Relaxed structures: Hf2CN

One point defect at a time was put into Hf2CN: C vacancy; C interstitial. The perfect cell has 32 atoms. Its lattice was held, and the atoms relaxed.

Hf2CN (C2/m), relaxed in r2SCAN:
{"group": "C2/m", "cell": {"a": 10.753, "b": 3.243, "c": 5.614, "beta": 100.0}, "sites": [["C", "4i", 0.1256, 0.5, 0.8728], ["Hf", "2a", 0, 0, 0], ["Hf", "2d", 0, 0.5, 0.5], ["Hf", "4i", 0.2489, 0, 0.7532], ["N", "4i", 0.1237, 0, 0.3775]]}

A neutral C vacancy in Hf2CN (C2/m), 32-atom cell, relaxed in r2SCAN:
31
Lattice="4.4003 -1.6217 5.5298 5.3766 4.865 0.0012 -6.3529 1.6217 5.5273" pbc="T T T"
Hf 5.333 4.816 0.035
C 3.903 3.244 0.698
Hf 2.489 1.639 1.446
N 0.972 0.003 2.081
N 0.964 3.243 2.081
Hf -0.487 1.634 2.747
Hf 4.888 3.262 2.78
N 3.437 1.617 3.434
N 3.424 4.877 3.444
Hf -3.361 1.565 4.148
Hf 1.936 0 4.168
Hf 1.931 3.242 4.16
C 0.495 1.622 4.823
C 5.876 3.221 4.823
C 0.492 4.888 4.828
Hf -0.967 0.009 5.536
Hf 4.345 1.675 5.536
Hf -0.971 3.238 5.526
C 2.941 0.002 6.231
C -2.458 1.627 6.24
C 2.936 3.231 6.23
Hf 1.47 1.614 6.908
Hf 6.835 3.252 6.881
Hf 1.479 4.847 6.88
N -0.007 0.004 7.622
N -0.026 3.239 7.625
Hf -1.487 1.6 8.225
Hf 3.922 3.232 8.309
N 2.459 1.621 8.966
N 2.454 4.864 8.98
Hf 1.021 3.292 9.655

A neutral C vacancy in Hf2CN (C2/m), 32-atom cell, relaxed in PBE:
31
Lattice="4.4162 -1.6279 5.55 5.3964 4.8835 0.0009 -6.3766 1.6278 5.5481" pbc="T T T"
Hf 5.354 4.833 0.036
C 3.917 3.256 0.698
Hf 2.499 1.645 1.454
N 0.976 0.004 2.085
N 0.968 3.254 2.085
Hf -0.489 1.64 2.757
Hf 4.906 3.275 2.791
N 3.45 1.622 3.448
N 3.435 4.896 3.459
Hf 1.944 0.001 4.183
Hf -3.372 1.568 4.163
Hf 1.939 3.253 4.175
C 0.495 1.628 4.843
C 5.897 3.233 4.843
C 0.493 4.907 4.847
Hf -0.975 3.25 5.546
Hf -0.97 0.008 5.556
Hf 4.36 1.683 5.556
C 2.954 0.002 6.252
C -2.467 1.633 6.261
C 2.947 3.243 6.252
Hf 1.475 1.621 6.934
Hf 6.859 3.264 6.907
Hf 1.482 4.866 6.906
N -0.006 0.006 7.651
N -0.026 3.249 7.653
Hf -1.494 1.606 8.254
Hf 3.936 3.245 8.34
N 2.463 1.627 9.002
N 2.463 4.883 9.016
Hf 1.025 3.308 9.691

A neutral C interstitial in Hf2CN (C2/m), 32-atom cell, relaxed in r2SCAN:
33
Lattice="4.4003 -1.6217 5.5298 5.3766 4.865 0.0012 -6.3529 1.6217 5.5273" pbc="T T T"
C 3.895 3.207 0.631
Hf 2.451 1.568 1.279
N 0.964 -0.039 2.039
C 0.932 3.17 2.011
Hf -0.495 1.582 2.714
Hf 4.872 3.235 2.725
N 1.318 4.356 2.703
N 3.433 1.599 3.384
N 3.6 4.86 3.444
Hf -3.479 1.492 4.037
Hf 1.941 -0.02 4.091
Hf 1.96 3.139 4.185
C 5.882 3.216 4.747
C 0.491 1.581 4.791
C 0.407 4.843 4.918
Hf 4.401 1.592 5.464
Hf -0.999 3.22 5.479
Hf 4.41 4.855 5.481
C -2.479 1.585 6.146
C 2.937 -0.01 6.156
C 2.912 3.214 6.206
Hf 6.931 3.228 6.718
Hf 1.454 1.584 6.847
Hf 1.453 4.837 6.822
N -0.069 0.172 7.501
N -0.043 3.22 7.564
Hf -1.485 1.602 8.234
Hf 3.775 3.215 8.268
N 2.404 1.565 8.92
N 2.427 4.85 8.911
Hf 0.935 3.192 9.623
C -0.479 1.57 10.269
Hf 3.434 4.84 11.003

A neutral C interstitial in Hf2CN (C2/m), 32-atom cell, relaxed in PBE:
33
Lattice="4.4162 -1.6279 5.55 5.3964 4.8835 0.0009 -6.3766 1.6278 5.5481" pbc="T T T"
C 3.911 3.219 0.63
Hf 2.46 1.575 1.285
N 0.968 -0.037 2.044
C 0.939 3.191 2.022
Hf -0.496 1.587 2.724
Hf 4.89 3.246 2.732
N 1.321 4.373 2.718
N 3.445 1.604 3.399
N 3.609 4.878 3.455
Hf 1.949 -0.021 4.104
Hf -3.49 1.502 4.054
Hf 1.972 3.146 4.206
C 0.491 1.586 4.808
C 5.901 3.228 4.765
C 0.41 4.858 4.93
Hf 4.419 1.598 5.483
Hf -1.003 3.23 5.499
Hf 4.426 4.873 5.501
C 2.951 -0.008 6.178
C -2.488 1.59 6.167
C 2.923 3.225 6.229
Hf 6.959 3.243 6.741
Hf 1.457 4.855 6.848
Hf 1.458 1.589 6.872
N -0.068 0.166 7.528
N -0.043 3.23 7.59
Hf -1.492 1.61 8.264
Hf 3.779 3.232 8.299
N 2.432 4.87 8.945
N 2.41 1.569 8.954
Hf 0.938 3.204 9.657
C -0.482 1.576 10.309
Hf 3.446 4.859 11.044
